Computed properties of Be2TeO (Cm)

This crystal was modelled from BeO (P63mc) by replacing 50% of the O by Te in an ordered pattern.

We optimised the atoms and lattice with plane-wave r2SCAN in VASP, keeping the symmetry. We then ran the hybrid HSE06 (VASP) on the result. For comparison we relaxed it with PBEsol (VASP).

Computing times, on virtual CPUs of a shared Intel Xeon server
Method | k-points | One run
r2SCAN (VASP) | 4×5×5 | not given
PBEsol (VASP) | 4×5×5 | not given
rSCAN (GPAW) | 4×5×5 | 10 min on 2 CPUs
HLE17 (VASP) | 4×5×5 | not given
DD-PBE0 (VASP) | 3×3×3 | not given
HSE06 (VASP) | 3×3×3 | not given
One run is the wall time to compute the 12-atom cell from scratch, at fixed geometry with those k-points, plus any analysis of its bands, orbitals and charges, which differs between methods. One run of DD-PBE0 (VASP) leaves out the run for its permittivity.

An atom moved by 1.4 Å as the cell relaxed, so its bonds may not be those that it was built with. The cell's proportions changed by 25% as it relaxed. Spin-orbit coupling is left out of the properties listed below, though the crystal holds Te. The thermal expansion is from quasi-harmonic theory to first order, for the perfect crystal. Against 74 measured crystals, r2SCAN's mean coefficient was typically 10% off, and one time in ten 30% or more. PBEsol's was no worse, at 9% and 21%. The phonons were computed in supercells, with k-meshes of their own.

Band gap (eV): r2SCAN gives 2.48, HSE06 gives 2.89, PBEsol gives 2.00
Formation energy (eV/atom): r2SCAN gives −1.414, PBEsol gives −1.273
Volume per atom (Å³): r2SCAN gives 16.69, PBEsol gives 16.33
Mean linear thermal expansion coefficient at 300 K (10⁻⁶/K): r2SCAN gives 6.80, PBEsol gives 5.32

In r2SCAN the gap is indirect; the valence edge is mainly Te p.

At 0 K, r2SCAN finds no imaginary vibration at the zone centre.

The crystal is monoclinic (Cm). Its primitive cell in POSCAR format:
Be2TeO
1.0
0 0.6621 6.1031
0 6.1425 0.7048
-5.4083 3.0712 0.3524
Be Te O
6 3 3
Direct
0.9866 0.4373 0.944
0.9866 0.7146 0.3893
0.802 0.9122 0.6667
0.5235 0.2725 0.6667
0.5498 0.7346 0.9298
0.5498 0.9978 0.4035
0.3833 0.368 0.003
0.3833 0.7043 0.3304
0.9447 0.2697 0.6667
0.5246 0.0129 0.6667
0.8169 0.6599 0.923
0.8169 0.9162 0.4103